Monoclinic TaV5C6 from first principles

The starting structure is a calculated one from the Alexandria database (agm006126077).

Method
r2SCAN: meta-GGA DFT (our DFT code), gave the structure
HSE06: hybrid DFT (our DFT code), at the r2SCAN geometry
PBEsol: plane-wave DFT (our DFT code), relaxed for itself

Computing times, on virtual CPUs of a shared AMD EPYC server
Method | k-points | One run
r2SCAN (our DFT code) | 8×8×7 | 71 s on 1 CPU
r2SCAN (VASP) | 8×8×7 | not given
PBEsol (our DFT code) | 8×8×7 | 53 s on 1 CPU
MS1 (VASP) | 8×8×7 | not given
r2SCAN+D3(BJ) (our DFT code) | 8×8×7 | 74 s on 1 CPU
HSE06 (our DFT code) | 8×8×7 | 53 s on 8 CPUs
HSEsol (our DFT code) | 8×8×7 | 55 s on 8 CPUs
One run is the wall time to compute the 12-atom cell from scratch, at fixed geometry with those k-points, plus any analysis of its bands, orbitals and charges, which differs between methods.

The formation energy's elemental references include diamond-cubic C. HSE06 tends to make a metal's bands too wide and its moments too large, so a GGA is often nearer to measurement. The density of states is a broadened average over interpolated bands, and can be 20% or more from the value at the Fermi level itself.

Structure
data_TaV5C6
_symmetry_space_group_name_H-M 'C2/m'
_symmetry_Int_Tables_number 12
_cell_length_a 5.158
_cell_length_b 8.936
_cell_length_c 5.151
_cell_angle_alpha 90
_cell_angle_beta 109.47
_cell_angle_gamma 90
loop_
_atom_site_label
_atom_site_fract_x
_atom_site_fract_y
_atom_site_fract_z
C1 0.7434 0 0.2531
C2 0.2555 0.17 0.256
V1 0 0.5 0.5
V2 0 0.3335 0
V3 0 0.1693 0.5
Ta1 0 0 0

Stability
At 0 K, PBEsol finds it unstable, with imaginary vibration at the zone centre (down to 55i cm⁻¹).

Properties
Property | Method and value
Formation energy (eV/atom) | r2SCAN gives −0.592, PBEsol gives −0.533
Volume per atom (Å³) | r2SCAN gives 9.33, PBEsol gives 9.15
Bulk modulus (GPa) | PBEsol gives 325
Density of states within 0.4 eV of E_F (states/eV per atom) | r2SCAN gives 0.53, HSE06 gives 0.40, PBEsol gives 0.53
Shear modulus (GPa) | PBEsol gives 221
Debye temperature from elasticity (K) | PBEsol gives 845

It has no band gap in r2SCAN, and the states at the Fermi level are mainly V d. It has none in HSE06 or HSEsol either.